Crystal record: Sr2YAgSe4 (P2/m)

This crystal was derived from Ca2YAgSe4 (P2/m) by replacing Ca by Sr.

HSE06: hybrid DFT (our DFT code), gave the structure
r2SCAN: meta-GGA DFT (our DFT code), relaxed for itself
SevenNet-l3i5: machine-learned potential, relaxed for itself
MS0: meta-GGA DFT (VASP), relaxed for itself

Computing times, on virtual CPUs of a shared AMD EPYC server
Method | k-points | One run
HSE06 (our DFT code) | 4×6×4 | 93 s on 4 CPUs
r2SCAN (our DFT code) | 4×6×4 | 82 s on 1 CPU
MS0 (VASP) | 4×6×4 | not given
SevenNet-l3i5 | n/a | under 1 s on 1 CPU
One run is the wall time to compute the 8-atom cell from scratch, at fixed geometry with those k-points, plus any analysis of its bands, orbitals and charges, which differs between methods.

MS0 is the first meta-GGA “made simple”. MS0 typically makes a semiconductor's gap 0.6 eV too narrow.

The crystal is monoclinic (P2/m). Its primitive cell in extended XYZ format, in Å:
8
Lattice="7.3294 0 -0.0049 0 4.2765 0 -2.4907 0 6.978" pbc="T T T"
Sr 3.665 2.138 -0.002
Sr 2.419 0 3.487
Se -0.134 0 5.128
Se 4.973 0 1.846
Se 1.05 2.138 1.755
Se 3.789 2.138 5.218
Y -1.245 2.138 3.489
Ag 0 0 0

Sr has 6 Se at 3.04 to 3.15 Å; Y has 6 Se at 2.88 to 2.91 Å; Ag has 6 Se at 2.96 to 3.00 Å.

At 0 K, HSE06 finds no imaginary vibration at the zone centre, though PBEsol in our DFT code finds a vibration that is very soft or unstable.

Property | HSE06 | r2SCAN | SevenNet-l3i5 | MS0
Band gap (eV) | 1.65 | 1.10 | n/a | 1.16
Formation energy (eV/atom) | −1.787 | −1.844 | −1.593 | −1.693
Volume per atom (Å³) | 27.33 | 27.33 | 27.68 | 27.57
Bulk modulus (GPa) | n/a | n/a | 49 | n/a
Harmonic-mean electron mass (m_e) | n/a | 0.456 | n/a | 0.469
Harmonic-mean hole mass (m_e) | n/a | 0.54 | n/a | 0.54
Shear modulus (GPa) | n/a | n/a | 20 | n/a

In HSE06 the gap is indirect. LDA in the program VASP disagrees on the band gap, giving 0.33 eV. PBEsol in our DFT code disagrees on the band gap, giving 0.50 eV.